Relaxed structures: Ti2TaMo3

Films of Ti2TaMo3 with (010) faces were cut to different thicknesses. Each has the bulk's composition, and bare surfaces. Indices refer to the conventional cell of the ordered crystal (Cmmm). The in-plane lattice was held at the bulk's, and all atoms relaxed.

The (010) surface of Ti2TaMo3 (Cmmm), 4.6 Å film, relaxed in PBEsol (VASP):
12
Lattice="12.9595 0 0 0 3.176 0 0 0 15.2958" pbc="T T F"
Ti 2.006 0 6.53
Ta 6.48 0 6.514
Ti 10.954 0 6.53
Mo 0 1.588 6.542
Mo 4.25 1.588 6.69
Mo 8.709 1.588 6.69
Mo 4.25 0 8.606
Mo 8.709 0 8.606
Mo 0 0 8.754
Ti 2.006 1.588 8.766
Ta 6.48 1.588 8.782
Ti 10.954 1.588 8.766

The (010) surface of Ti2TaMo3 (Cmmm), 6.9 Å film, relaxed in PBEsol (VASP):
18
Lattice="12.9595 0 0 0 3.176 0 0 0 17.5916" pbc="T T F"
Ta 6.48 0 6.442
Ti 2.141 0 6.49
Ti 10.819 0 6.49
Mo 4.298 1.588 6.639
Mo 8.661 1.588 6.639
Mo 0 1.588 6.68
Mo 0 0 8.796
Mo 4.29 0 8.796
Mo 8.669 0 8.796
Ti 2.129 1.588 8.796
Ta 6.48 1.588 8.796
Ti 10.831 1.588 8.796
Mo 0 1.588 10.912
Mo 4.298 1.588 10.953
Mo 8.661 1.588 10.953
Ti 2.141 0 11.101
Ta 6.48 0 11.149
Ti 10.819 0 11.101

The (010) surface of Ti2TaMo3 (Cmmm), 9.2 Å film, relaxed in PBEsol (VASP):
24
Lattice="12.9595 0 0 0 3.176 0 0 0 19.8874" pbc="T T F"
Ti 2.111 0 6.498
Ta 6.48 0 6.474
Ti 10.849 0 6.498
Mo 0 1.588 6.704
Mo 4.288 1.588 6.685
Mo 8.672 1.588 6.685
Mo 0 0 8.843
Mo 4.275 0 8.827
Mo 8.685 0 8.827
Ti 2.124 1.588 8.761
Ta 6.48 1.588 8.766
Ti 10.835 1.588 8.761
Mo 0 1.588 11.044
Ti 2.124 0 11.126
Ta 6.48 0 11.122
Ti 10.835 0 11.126
Mo 4.275 1.588 11.06
Mo 8.685 1.588 11.06
Mo 0 0 13.183
Mo 4.288 0 13.202
Mo 8.672 0 13.202
Ti 2.111 1.588 13.389
Ta 6.48 1.588 13.413
Ti 10.849 1.588 13.389
